AgCu2GaS4 (I-42m)

The starting structure is a calculated one from the Alexandria database (agm004852705).

r2SCAN: meta-GGA DFT (our DFT code), gave the structure
HSE06: hybrid DFT (our DFT code), at the r2SCAN geometry
PBEsol: plane-wave DFT (our DFT code), relaxed for itself

Computing times, on virtual CPUs of a shared AMD EPYC server
Method | k-points | One run
r2SCAN (our DFT code) | 10×10×10 | 2.1 min on 1 CPU
PBEsol (our DFT code) | 10×10×10 | 92 s on 1 CPU
r2SCAN+D3(BJ) (VASP) | 10×10×10 | not given
HSE06 (our DFT code) | 8×8×8 | 78 s on 12 CPUs
HSE12s (our DFT code) | 8×8×8 | 68 s on 12 CPUs
PBEsol+DMFT (w2dynamics) | 8×8×8 | not given
One run is the wall time to compute the 8-atom cell from scratch, at fixed geometry with those k-points, plus any analysis of its bands, orbitals and charges, which differs between methods. DMFT's k-points and times are for primitive cells, which can have fewer atoms, and one run covers its bands and all the iterations of its loop.

The formation energy's elemental references include the S8 molecule. The resistivity is only the part that phonons cause in a perfect, ordered crystal, by the Boltzmann equation with harmonic phonons and no thermal expansion. In tests, half of 74 compounds measured 1.1 to 2 times r2SCAN's value, or 1.2 to 2.1 times PBEsol's, in part from their defects. A quarter measured more, carbides often several times as much, and a few about a third less than was computed. The mean over directions is the inverse of the mean conductivity, and is near a polycrystal's value. HSE06 tends to make a metal's bands too wide and its moments too large, so a GGA is often nearer to measurement. The density of states is a broadened average over interpolated bands, and can be 20% or more from the value at the Fermi level itself.

{"space_group": "I-42m (No. 121)", "abc_angstrom": [5.442, 5.442, 10.394], "angles": [90, 90, 90], "sites": [["S", "8i", 0.2655, 0.2655, 0.1344], ["Cu", "4d", 0, 0.5, 0.25], ["Ga", "2b", 0, 0, 0.5], ["Ag", "2a", 0, 0, 0]]}

Property | r2SCAN | HSE06 | PBEsol
Formation energy (eV/atom) | −0.443 | n/a | −0.361
Volume per atom (Å³) | 19.24 | n/a | 18.75
Resistivity from phonons at 300 K (mean over directions), in μΩ cm | 46.2 | n/a | 41.3
Bulk modulus (GPa) | n/a | n/a | 85
Density of states at E_F (states/eV per atom) | 0.70 | 0.57 | 0.66

It has no band gap in r2SCAN, and the states at the Fermi level are mainly S p and Cu d. It has none in HSE06 or HSE12s either. Dynamical mean-field theory (PBEsol+DMFT in w2dynamics; U = 9.4 eV and J = 0.98 eV on Cu d; a static U of 3 eV on S p) describes the paramagnet at 600 K. Such results depend on U and J, and some true Mott insulators stay metals. The paramagnet is a Fermi liquid. It has a mass enhancement of 1.0 and no large unscreened d moment.

At 0 K, r2SCAN finds no imaginary vibration in a supercell of 64 atoms.